Relaxed structures: NiAgCu6

One point defect at a time was put into NiAgCu6: Cu vacancy (next to 4 Ag, 6 Cu and 2 Ni); Ag vacancy; B interstitial. The perfect cell has 32 atoms. Its lattice was held, and the atoms relaxed.

NiAgCu6 (Pm), relaxed in r2SCAN:
{"group": "Pm", "cell": {"a": 4.418, "b": 2.612, "c": 8.531, "beta": 101.36}, "sites": [["Ag", "1a", 0.7504, 0, 0.2505], ["Cu", "1a", 0.2502, 0, 0.7517], ["Cu", "1a", 0.4929, 0, 0.5057], ["Cu", "1b", 0.0055, 0.5, 0.5132], ["Cu", "1b", 0.2466, 0.5, 0.2438], ["Cu", "1b", 0.4955, 0.5, 0.9888], ["Cu", "1b", 0.7528, 0.5, 0.753], ["Ni", "1a", 0.0061, 0, 0.9933]]}

NiAgCu6 (Pm), relaxed in PBEsol:
{"group": "Pm", "cell": {"a": 4.399, "b": 2.599, "c": 8.49, "beta": 101.27}, "sites": [["Ag", "1a", 0.75, 0, 0.2503], ["Cu", "1a", 0.2502, 0, 0.7515], ["Cu", "1a", 0.4938, 0, 0.5055], ["Cu", "1b", 0.0054, 0.5, 0.5123], ["Cu", "1b", 0.2467, 0.5, 0.2445], ["Cu", "1b", 0.4955, 0.5, 0.9893], ["Cu", "1b", 0.7528, 0.5, 0.7528], ["Ni", "1a", 0.0055, 0, 0.9937]]}

A neutral Cu vacancy (next to 4 Ag, 6 Cu and 2 Ni) in NiAgCu6 (Pm), 32-atom cell, relaxed in r2SCAN:
31
Lattice="-4.4178 5.2236 0.0549 -4.4178 -5.2236 0.0549 2.8418 0 8.3297" pbc="T T T"
Ag -1.627 -2.627 2.109
Cu -3.708 -1.181 2.084
Ag -1.355 0.018 2.117
Cu -3.71 1.306 2.09
Cu -3.708 3.793 2.084
Ag -5.772 -2.63 2.172
Ag -6.045 0.015 2.164
Cu 1.36 -0.007 4.234
Cu -3.058 -2.604 4.289
Cu -5.199 -1.285 4.343
Cu -0.781 -1.327 4.288
Cu -3.01 0.004 4.252
Cu -5.21 1.306 4.331
Cu -0.79 1.306 4.337
Cu -3.01 2.607 4.252
Cu -2.279 -3.918 6.325
Cu -2.28 -1.304 6.331
Cu -4.488 -0.002 6.33
Cu -0.091 -0.001 6.301
Cu -2.288 1.306 6.327
Cu -4.488 2.613 6.33
Cu -0.091 2.613 6.301
Cu -2.28 3.916 6.331
Ni -1.519 -2.602 8.307
Cu -3.792 -1.326 8.331
Cu 0.626 -1.286 8.276
Ni -1.567 0.013 8.338
Cu -3.8 1.306 8.298
Cu 0.641 1.306 8.287
Ni -1.567 2.599 8.338
Ni -5.937 -0.01 8.362

A neutral Cu vacancy (next to 4 Ag, 6 Cu and 2 Ni) in NiAgCu6 (Pm), 32-atom cell, relaxed in PBEsol:
31
Lattice="-4.3992 5.1982 0.051 -4.3992 -5.1982 0.051 2.8369 0 8.2937" pbc="T T T"
Ag -1.609 -2.614 2.096
Cu -3.69 -1.186 2.077
Ag -6.009 0.015 2.147
Ag -1.357 0.018 2.106
Cu -3.693 1.3 2.082
Cu -3.69 3.785 2.077
Ag -5.756 -2.617 2.157
Cu -2.993 0.004 4.23
Cu 1.359 -0.005 4.206
Cu -2.993 2.595 4.23
Cu -3.041 -2.594 4.257
Cu -5.175 -1.279 4.312
Cu -0.775 -1.32 4.261
Cu -5.185 1.3 4.301
Cu -0.784 1.3 4.307
Cu -2.264 -3.899 6.292
Cu -2.265 -1.3 6.298
Cu -4.464 -0.002 6.298
Cu -0.084 -0.001 6.269
Cu -2.273 1.3 6.295
Cu -4.464 2.601 6.298
Cu -0.084 2.6 6.269
Cu -2.265 3.899 6.298
Cu 0.631 -1.28 8.243
Ni -1.507 -2.593 8.277
Cu -3.768 -1.319 8.294
Ni -5.906 -0.006 8.328
Ni -1.554 0.011 8.301
Cu -3.776 1.3 8.264
Cu 0.646 1.3 8.253
Ni -1.554 2.588 8.301

A neutral Ag vacancy in NiAgCu6 (Pm), 32-atom cell, relaxed in r2SCAN:
31
Lattice="-4.4178 5.2236 0.0549 -4.4178 -5.2236 0.0549 2.8418 0 8.3297" pbc="T T T"
Cu -3.702 -3.958 2.08
Cu -3.747 -1.259 2.103
Ag -1.506 0 2.112
Cu -3.747 1.259 2.103
Cu -3.702 3.958 2.08
Ag -5.925 -2.483 2.17
Ag -5.925 2.483 2.17
Cu 1.408 0 4.15
Cu -3.037 -2.606 4.257
Cu -5.207 -1.265 4.323
Cu -0.773 -1.322 4.284
Cu -3.027 0 4.28
Cu -5.207 1.265 4.323
Cu -0.773 1.322 4.284
Cu -3.037 2.606 4.257
Cu -2.285 -3.919 6.308
Cu -4.495 -2.592 6.347
Cu -2.267 -1.306 6.341
Cu -4.496 0 6.342
Cu -0.078 0 6.29
Cu -2.267 1.306 6.341
Cu -4.495 2.592 6.347
Cu -2.285 3.919 6.308
Ni -1.537 -2.616 8.345
Cu 0.629 -1.325 8.279
Cu 0.629 1.325 8.279
Ni -1.537 2.616 8.345
Cu -3.774 -1.259 8.353
Ni -5.96 0 8.374
Ni -1.553 0 8.368
Cu -3.774 1.259 8.353

A neutral Ag vacancy in NiAgCu6 (Pm), 32-atom cell, relaxed in PBEsol:
31
Lattice="-4.3992 5.1982 0.051 -4.3992 -5.1982 0.051 2.8369 0 8.2937" pbc="T T T"
Cu -3.684 -3.937 2.072
Cu -3.729 -1.256 2.095
Ag -1.498 0 2.1
Cu -3.729 1.256 2.095
Cu -3.684 3.937 2.072
Ag -5.898 -2.477 2.154
Ag -5.898 2.477 2.154
Cu 1.411 0 4.13
Cu -3.016 -2.594 4.233
Cu -3.016 2.594 4.233
Cu -5.18 -1.259 4.29
Cu -0.765 -1.315 4.257
Cu -3.006 0 4.256
Cu -5.18 1.259 4.29
Cu -0.765 1.315 4.257
Cu -2.27 -3.9 6.276
Cu -4.471 -2.58 6.312
Cu -2.253 -1.3 6.309
Cu -4.472 0 6.307
Cu -0.072 0 6.259
Cu -2.253 1.3 6.309
Cu -4.471 2.58 6.312
Cu -2.27 3.9 6.276
Cu 0.631 -1.318 8.246
Cu 0.631 1.318 8.246
Ni -1.528 -2.603 8.308
Cu -3.753 -1.253 8.316
Ni -5.932 0 8.333
Ni -1.545 0 8.332
Cu -3.753 1.253 8.316
Ni -1.528 2.603 8.308

A neutral B interstitial in NiAgCu6 (Pm), 32-atom cell, relaxed in r2SCAN:
33
Lattice="-4.4178 5.2236 0.0549 -4.4178 -5.2236 0.0549 2.8418 0 8.3297" pbc="T T T"
B -4.783 -3.957 0.479
Cu -3.682 -1.293 2.112
Ag -1.462 -0.045 2.101
Cu -3.71 1.266 2.105
Cu -3.682 3.826 2.112
Cu -3.671 -3.957 2.215
Ag -5.879 -2.646 2.156
Ag -5.916 -0.04 2.15
Ag -5.916 2.573 2.15
Cu -3.021 -0.025 4.228
Cu 1.414 -0.03 4.244
Cu -3.021 2.558 4.228
Cu -3.004 -2.661 4.299
Cu -5.175 -1.351 4.32
Cu -0.757 -1.34 4.265
Cu -5.214 1.266 4.346
Cu -0.772 1.266 4.309
Cu -2.28 -1.295 6.242
Cu -2.28 3.828 6.242
Cu -4.473 -0.056 6.284
Cu -0.089 -0.047 6.274
Cu -2.303 1.266 6.301
Cu -4.473 2.589 6.284
Cu -0.089 2.579 6.274
Cu -2.243 -3.957 6.445
Ni -1.428 -2.323 8.243
Cu 0.706 -1.312 8.222
Ni -1.428 4.855 8.243
Cu -3.711 -1.379 8.277
Ni -1.594 0.044 8.318
Cu -3.897 1.266 8.306
Cu 0.507 1.266 8.261
Ni -1.594 2.489 8.318

A neutral B interstitial in NiAgCu6 (Pm), 32-atom cell, relaxed in PBEsol:
33
Lattice="-4.3992 5.1982 0.051 -4.3992 -5.1982 0.051 2.8369 0 8.2937" pbc="T T T"
B -4.832 -3.938 0.525
Ag -5.857 -2.632 2.14
Cu -3.667 -1.293 2.1
Ag -5.888 -0.04 2.134
Ag -1.458 -0.046 2.089
Cu -3.696 1.26 2.096
Ag -5.888 2.561 2.134
Cu -3.667 3.813 2.1
Cu -3.65 -3.938 2.191
Cu -0.749 -1.337 4.239
Cu -2.999 -0.027 4.207
Cu 1.416 -0.029 4.219
Cu -2.999 2.547 4.207
Cu -2.984 -2.648 4.27
Cu -5.149 -1.341 4.29
Cu -5.185 1.26 4.316
Cu -0.761 1.26 4.277
Cu -2.259 -1.297 6.214
Cu -0.081 -0.049 6.236
Cu -0.081 2.57 6.236
Cu -2.259 3.817 6.214
Cu -4.442 -0.052 6.252
Cu -2.278 1.26 6.267
Cu -4.442 2.572 6.252
Cu -2.231 -3.938 6.416
Ni -1.402 -2.337 8.207
Cu -3.685 -1.382 8.24
Cu 0.714 -1.296 8.189
Cu 0.483 1.26 8.218
Ni -1.402 4.857 8.207
Ni -1.586 0.03 8.278
Cu -3.851 1.26 8.266
Ni -1.586 2.491 8.278
